Relaxed structures: Sb2RuAlO6

In Sb2RuAlO6 at 12 GPa, every Sb atom was replaced by Sc, Ti or La. Each began in the structure of Sb2RuAlO6, and the atoms and the lattice relaxed at 12 GPa within its symmetry.

Sc2RuAlO6 (C2/m), at 12 GPa, relaxed in PBEsol (VASP):
{"group": "C2/m", "cell": {"a": 5.621, "b": 4.982, "c": 7.361, "beta": 93.78}, "sites": [["Al", "2d", 0, 0.5, 0.5], ["O", "4e", 0.25, 0.25, 0], ["O", "4f", 0.25, 0.25, 0.5], ["O", "4i", 0.0016, 0.5, 0.739], ["Ru", "2b", 0, 0.5, 0], ["Sc", "4i", 0.1363, 0, 0.7369]]}

Ti2RuAlO6 (C2/m), at 12 GPa, spin-polarized, relaxed in PBEsol (VASP):
{"group": "C2/m", "cell": {"a": 5.771, "b": 4.885, "c": 7.273, "beta": 94.24}, "sites": [["Al", "2d", 0, 0.5, 0.5], ["O", "4e", 0.25, 0.25, 0], ["O", "4f", 0.25, 0.25, 0.5], ["O", "4i", 0.0059, 0.5, 0.739], ["Ru", "2b", 0, 0.5, 0], ["Ti", "4i", 0.1693, 0, 0.7354]]}

La2RuAlO6 (P4/mmm), at 12 GPa, relaxed in PBEsol (VASP):
{"group": "P4/mmm", "cell": {"a": 3.79, "c": 7.559}, "sites": [["Al", "1d", 0.5, 0.5, 0.5], ["La", "2g", 0, 0, 0.253], ["O", "2e", 0, 0.5, 0.5], ["O", "2f", 0, 0.5, 0], ["O", "2h", 0.5, 0.5, 0.2608], ["Ru", "1c", 0.5, 0.5, 0]]}
